Relaxed structures: Ba2AgP

In Ba2AgP, every P atom was replaced by As or Sb. Each began in the structure of Ba2AgP, and the atoms and the lattice relaxed within its symmetry.

Ba2AgP (R-3m), relaxed in PBEsol (VASP):
{"group": "R-3m", "cell": {"a": 4.623, "c": 23.72}, "sites": [["Ag", "3a", 0, 0, 0], ["Ba", "6c", 0, 0, 0.2373], ["P", "3b", 0, 0, 0.5]]}

Ba2AgAs (R-3m), relaxed in PBEsol (VASP):
{"group": "R-3m", "cell": {"a": 4.743, "c": 23.338}, "sites": [["Ag", "3a", 0, 0, 0], ["As", "3b", 0, 0, 0.5], ["Ba", "6c", 0, 0, 0.2396]]}

Ba2AgAs (R-3m), held on the lattice of Ba2AgP, relaxed in r2SCAN (VASP):
{"group": "R-3m", "cell": {"a": 4.711, "c": 24.127}, "sites": [["Ag", "3a", 0, 0, 0], ["As", "3b", 0, 0, 0.5], ["Ba", "6c", 0, 0, 0.2386]]}

Ba2AgAs (R-3m), held on the lattice of Ba2AgP, relaxed in PBEsol (VASP):
{"group": "R-3m", "cell": {"a": 4.623, "c": 23.72}, "sites": [["Ag", "3a", 0, 0, 0], ["As", "3b", 0, 0, 0.5], ["Ba", "6c", 0, 0, 0.2399]]}
